Relaxed structures: Rh2CoCu2Al5

Films of Rh2CoCu2Al5 with (010) faces were cut to different thicknesses. Each has the bulk's composition, and bare surfaces. Indices refer to the conventional cell of the ordered crystal (Amm2). The in-plane lattice was held at the bulk's, and all atoms relaxed.

Rh2CoCu2Al5 (Amm2), spin-polarized, relaxed in r2SCAN (doubtful):
{"group": "Amm2", "cell": {"a": 2.935, "b": 4.173, "c": 20.953}, "sites": [["Al", "2a", 0, 0, 0.1993], ["Al", "2a", 0, 0, 0.4017], ["Al", "2a", 0, 0, 0.6055], ["Al", "2a", 0, 0, 0.7956], ["Al", "2a", 0, 0, 0.9986], ["Co", "2b", 0.5, 0, 0.7017], ["Cu", "2b", 0.5, 0, 0.2985], ["Cu", "2b", 0.5, 0, 0.5039], ["Rh", "2b", 0.5, 0, 0.0991], ["Rh", "2b", 0.5, 0, 0.8961]]}

The (010) surface of Rh2CoCu2Al5 (Amm2), 4.2 Å film, spin-polarized, relaxed in PBEsol:
20
Lattice="20.9125 0 0 0 2.9163 0 0 0 15.0849" pbc="T T F"
Al 10.524 0 6.304
Al 2.075 0 6.439
Al 6.362 0 6.405
Al 14.699 0 6.399
Al 18.612 0 6.482
Cu 4.216 1.458 6.492
Rh 8.46 1.458 6.593
Rh 12.594 1.458 6.634
Cu 20.844 1.458 6.561
Co 16.633 1.458 6.763
Co 6.177 1.458 8.322
Rh 2.138 1.458 8.451
Cu 10.387 1.458 8.523
Rh 18.916 1.458 8.492
Al 8.155 0 8.603
Al 12.531 0 8.645
Cu 14.672 1.458 8.593
Al 4.243 0 8.686
Al 16.819 0 8.68
Al 0.068 0 8.781

The (010) surface of Rh2CoCu2Al5 (Amm2), 4.2 Å film, spin-polarized, relaxed in r2SCAN (doubtful):
20
Lattice="20.9518 0 0 0 2.9356 0 0 0 15.0849" pbc="T T F"
Al 10.499 0 6.389
Al 2.089 0 6.503
Al 6.33 0 6.518
Al 14.7 0 6.489
Al 18.744 0 6.508
Cu 4.218 1.468 6.476
Cu 20.917 1.468 6.511
Rh 8.424 1.468 6.559
Rh 12.594 1.468 6.575
Co 16.72 1.468 6.59
Rh 2.118 1.468 8.51
Co 6.244 1.468 8.495
Rh 18.9 1.468 8.525
Al 4.224 0 8.596
Al 8.268 0 8.576
Al 12.565 0 8.581
Al 16.806 0 8.567
Cu 10.441 1.468 8.573
Cu 14.694 1.468 8.609
Al 0.023 0 8.696

The (010) surface of Rh2CoCu2Al5 (Amm2), 6.3 Å film, spin-polarized, relaxed in PBEsol:
30
Lattice="20.9125 0 0 0 2.9163 0 0 0 17.1698" pbc="T T F"
Al 10.512 0 6.278
Al 14.705 0 6.305
Al 2.073 0 6.435
Al 18.632 0 6.448
Al 6.338 0 6.531
Cu 4.2 1.458 6.527
Cu 20.85 1.458 6.507
Rh 8.442 1.458 6.629
Rh 12.601 1.458 6.635
Co 16.645 1.458 6.693
Al 0.037 0 8.585
Al 4.235 0 8.585
Al 8.231 0 8.585
Al 12.55 0 8.585
Al 16.777 0 8.585
Rh 2.126 1.458 8.585
Co 6.175 1.458 8.585
Cu 10.411 1.458 8.585
Cu 14.703 1.458 8.585
Rh 18.901 1.458 8.585
Rh 8.442 1.458 10.541
Rh 12.601 1.458 10.535
Co 16.645 1.458 10.476
Al 6.338 0 10.639
Cu 4.2 1.458 10.642
Al 2.073 0 10.735
Al 18.632 0 10.722
Cu 20.85 1.458 10.663
Al 10.512 0 10.892
Al 14.705 0 10.864

The (010) surface of Rh2CoCu2Al5 (Amm2), 6.3 Å film, spin-polarized, relaxed in r2SCAN (doubtful):
30
Lattice="20.9518 0 0 0 2.9356 0 0 0 17.1698" pbc="T T F"
Al 10.522 0 6.306
Al 14.722 0 6.343
Al 2.073 0 6.438
Al 6.335 0 6.534
Al 18.694 0 6.46
Cu 4.201 1.468 6.526
Cu 20.895 1.468 6.504
Rh 8.446 1.468 6.625
Rh 12.613 1.468 6.635
Co 16.687 1.468 6.666
Al 0.034 0 8.585
Al 4.248 0 8.585
Al 8.252 0 8.585
Al 12.596 0 8.585
Al 16.805 0 8.585
Rh 2.135 1.468 8.585
Co 6.202 1.468 8.585
Cu 10.444 1.468 8.585
Cu 14.738 1.468 8.585
Rh 18.924 1.468 8.585
Rh 8.446 1.468 10.545
Rh 12.613 1.468 10.535
Co 16.687 1.468 10.504
Al 6.335 0 10.636
Cu 4.201 1.468 10.644
Al 2.073 0 10.732
Al 18.694 0 10.71
Cu 20.895 1.468 10.665
Al 14.722 0 10.826
Al 10.522 0 10.864

The (010) surface of Rh2CoCu2Al5 (Amm2), 8.3 Å film, spin-polarized, relaxed in PBEsol:
40
Lattice="20.9125 0 0 0 2.9163 0 0 0 19.2547" pbc="T T F"
Al 10.509 0 6.236
Al 2.051 0 6.447
Al 14.72 0 6.372
Cu 4.18 1.458 6.41
Al 6.335 0 6.45
Al 18.614 0 6.531
Rh 8.434 1.458 6.538
Cu 20.824 1.458 6.482
Rh 12.596 1.458 6.595
Co 16.645 1.458 6.815
Al 0.041 0 8.54
Al 4.257 0 8.457
Al 8.251 0 8.493
Al 12.55 0 8.543
Co 6.207 1.458 8.538
Cu 10.411 1.458 8.545
Cu 14.69 1.458 8.648
Al 16.767 0 8.717
Rh 2.15 1.458 8.665
Rh 18.896 1.458 8.707
Al 6.31 0 10.538
Rh 8.439 1.458 10.548
Cu 4.234 1.458 10.606
Rh 12.606 1.458 10.59
Al 2.094 0 10.712
Al 10.498 0 10.714
Co 16.664 1.458 10.717
Cu 20.867 1.458 10.71
Al 14.713 0 10.798
Al 18.707 0 10.761
Co 6.188 1.458 12.44
Al 8.157 0 12.724
Rh 2.139 1.458 12.66
Rh 18.891 1.458 12.717
Al 12.507 0 12.807
Al 16.791 0 12.804
Cu 10.367 1.458 12.772
Cu 14.636 1.458 12.845
Al 4.264 0 12.882
Al 0.052 0 13.019

The (010) surface of Rh2CoCu2Al5 (Amm2), 8.3 Å film, spin-polarized, relaxed in r2SCAN (doubtful):
40
Lattice="20.9518 0 0 0 2.9356 0 0 0 19.2547" pbc="T T F"
Al 10.521 0 6.267
Al 2.056 0 6.448
Al 14.738 0 6.392
Cu 4.182 1.468 6.439
Al 6.34 0 6.475
Al 18.678 0 6.54
Rh 8.438 1.468 6.544
Cu 20.875 1.468 6.48
Rh 12.615 1.468 6.601
Co 16.688 1.468 6.769
Al 0.039 0 8.532
Al 4.254 0 8.474
Al 8.271 0 8.5
Al 12.573 0 8.542
Co 6.214 1.468 8.547
Cu 10.436 1.468 8.561
Cu 14.724 1.468 8.644
Al 16.801 0 8.685
Rh 2.149 1.468 8.668
Rh 18.925 1.468 8.7
Al 6.325 0 10.57
Cu 4.248 1.468 10.611
Rh 8.449 1.468 10.554
Rh 12.625 1.468 10.586
Al 2.097 0 10.713
Al 10.515 0 10.723
Co 16.69 1.468 10.707
Cu 20.912 1.468 10.694
Al 14.73 0 10.781
Al 18.747 0 10.755
Co 6.212 1.468 12.486
Al 8.202 0 12.715
Rh 2.139 1.468 12.654
Rh 18.914 1.468 12.71
Al 12.532 0 12.807
Al 16.816 0 12.78
Cu 10.399 1.468 12.775
Cu 14.658 1.468 12.815
Al 4.262 0 12.863
Al 0.045 0 12.987
